Relaxed structures: GaAlAsSb

In GaAlAsSb, every As atom was replaced by N or P. Each began in the structure of GaAlAsSb, and the atoms and the lattice relaxed within its symmetry.

GaAlNSb (R3m), unstable to distortion according to a learned potential, relaxed in PBEsol (VASP):
{"group": "R3m", "cell": {"a": 3.55, "c": 20.099}, "sites": [["Al", "3a", 0, 0, 0.531], ["Ga", "3a", 0, 0, 0.9795], ["N", "3a", 0, 0, 0.6241], ["Sb", "3a", 0, 0, 0.1154]]}
